Relaxed structures: TiH2

In TiH2, one Ti atom in 16 was replaced by Sn, Hf or W. All runs used one cell of 48 atoms, in which the atoms and the lattice relaxed.

Sn substituting for Ti in TiH2 (Fm-3m), 1 in 16, relaxed in r2SCAN (VASP):
{"group": "Im-3m", "cell": {"a": 8.904}, "sites": [["H", "16f", 0.1672, 0.1672, 0.1672], ["H", "48k", 0.123, 0.3765, 0.3765], ["Sn", "2a", 0, 0, 0], ["Ti", "6b", 0, 0, 0.5], ["Ti", "24h", 0, 0.2494, 0.2494]]}

Sn substituting for Ti in TiH2 (Fm-3m), 1 in 16, relaxed in PBEsol (VASP):
{"group": "Im-3m", "cell": {"a": 8.832}, "sites": [["H", "16f", 0.1663, 0.1663, 0.1663], ["H", "48k", 0.1233, 0.1233, 0.3764], ["Sn", "2a", 0, 0, 0], ["Ti", "6b", 0, 0, 0.5], ["Ti", "24h", 0, 0.2502, 0.2502]]}

Hf substituting for Ti in TiH2 (Fm-3m), 1 in 16, relaxed in r2SCAN (VASP):
{"group": "Im-3m", "cell": {"a": 8.86}, "sites": [["H", "16f", 0.1294, 0.1294, 0.1294], ["H", "48k", 0.1248, 0.1248, 0.375], ["Hf", "2a", 0, 0, 0], ["Ti", "6b", 0, 0, 0.5], ["Ti", "24h", 0, 0.2519, 0.2519]]}

Hf substituting for Ti in TiH2 (Fm-3m), 1 in 16, relaxed in PBEsol (VASP):
{"group": "Im-3m", "cell": {"a": 8.794}, "sites": [["H", "16f", 0.1302, 0.1302, 0.1302], ["H", "48k", 0.1246, 0.1246, 0.3748], ["Hf", "2a", 0, 0, 0], ["Ti", "6b", 0, 0, 0.5], ["Ti", "24h", 0, 0.252, 0.252]]}

W substituting for Ti in TiH2 (Fm-3m), 1 in 16, relaxed in r2SCAN (VASP):
{"group": "Im-3m", "cell": {"a": 8.814}, "sites": [["H", "16f", 0.1229, 0.1229, 0.1229], ["H", "48k", 0.1251, 0.3749, 0.3749], ["Ti", "6b", 0, 0, 0.5], ["Ti", "24h", 0, 0.249, 0.249], ["W", "2a", 0, 0, 0]]}

W substituting for Ti in TiH2 (Fm-3m), 1 in 16, relaxed in PBEsol (VASP):
{"group": "Im-3m", "cell": {"a": 8.749}, "sites": [["H", "16f", 0.1236, 0.1236, 0.1236], ["H", "48k", 0.1249, 0.3747, 0.3747], ["Ti", "6b", 0, 0, 0.5], ["Ti", "24h", 0, 0.249, 0.249], ["W", "2a", 0, 0, 0]]}
